Relaxed structures: GeSi4C4Sn

In GeSi4C4Sn, one C atom in 12 (site 1 of 4) was replaced by B or N. All runs used one cell of 30 atoms, in which the atoms and the lattice relaxed.

GeSi4C4Sn (Cm), relaxed in PBE (VASP):
{"group": "Cm", "cell": {"a": 5.717, "b": 3.302, "c": 14.273, "beta": 97.55}, "sites": [["C", "2a", 0.0061, 0, 0.0162], ["C", "2a", 0.1933, 0, 0.5832], ["C", "2a", 0.3026, 0.5, 0.4084], ["C", "2a", 0.3963, 0, 0.1887], ["Ge", "2a", 0.0984, 0.5, 0.7923], ["Si", "2a", 0.0395, 0.5, 0.6221], ["Si", "2a", 0.1488, 0, 0.4475], ["Si", "2a", 0.3532, 0, 0.058], ["Si", "2a", 0.4615, 0.5, 0.8825], ["Sn", "2a", 0.2502, 0.5, 0.2512]]}

B substituting for C (site 1 of 4) in GeSi4C4Sn (Cm), 1 in 12, relaxed in PBE (VASP):
30
Lattice="0.0002 5.7532 0.0003 4.9827 2.8768 0.0006 -1.6621 -0.9596 -14.1725" pbc="T T T"
Si -0.001 1.916 -12.539
Si 3.321 1.917 -12.458
Si 1.659 4.794 -12.539
Ge 1.643 0.949 -11.219
Ge 0.016 3.824 -11.219
Ge 3.32 3.855 -11.219
Si 1.653 0.954 -8.809
Si 0.008 3.83 -8.809
Si 3.321 3.845 -8.809
C -0.003 -0.002 -8.262
C 1.663 2.875 -8.257
C 3.322 5.756 -8.257
Si -0.002 -0.001 -6.338
Si 1.663 2.875 -6.332
Si 3.322 5.756 -6.331
C 0 1.913 -5.792
C 3.325 1.92 -5.787
C 1.657 4.796 -5.792
Sn 0 1.906 -3.55
Sn 1.65 4.8 -3.55
Sn 3.332 1.924 -3.548
C 1.678 0.969 -2.698
C 0 3.814 -2.698
C 3.304 3.846 -2.697
Si 1.683 0.972 -0.822
Si 0 3.809 -0.821
Si 3.299 3.849 -0.821
B 0 0 -0.226
C 1.661 2.876 -0.244
C 3.321 5.753 -0.243

N substituting for C (site 1 of 4) in GeSi4C4Sn (Cm), 1 in 12, relaxed in PBE (VASP):
30
Lattice="0.0009 5.7115 0.0022 4.9477 2.8565 0.0044 -1.6586 -0.9576 -14.1409" pbc="T T T"
Si 3.293 1.901 -12.552
Si -0.01 1.898 -12.45
Si 1.64 4.754 -12.448
Ge 1.673 0.966 -11.21
Ge -0.039 3.819 -11.207
Ge 3.289 3.768 -11.204
Si 1.647 0.951 -8.797
Si 0 3.806 -8.797
Si 3.297 3.808 -8.795
C -0.005 -0.003 -8.246
C 1.651 2.853 -8.243
C 3.297 5.715 -8.241
Si -0.004 -0.002 -6.327
Si 1.649 2.853 -6.325
Si 3.296 5.713 -6.323
C -0.002 1.903 -5.773
C 3.295 1.902 -5.766
C 1.648 4.758 -5.77
Sn -0.003 1.901 -3.551
Sn 3.296 1.903 -3.546
Sn 1.646 4.759 -3.549
C 1.643 0.948 -2.648
C -0.002 3.808 -2.649
C 3.298 3.806 -2.647
Si 1.688 0.974 -0.817
Si -0.003 3.757 -0.819
Si 3.253 3.83 -0.817
N -0.006 -0.004 -0.273
C 1.646 2.855 -0.212
C 3.297 5.709 -0.21
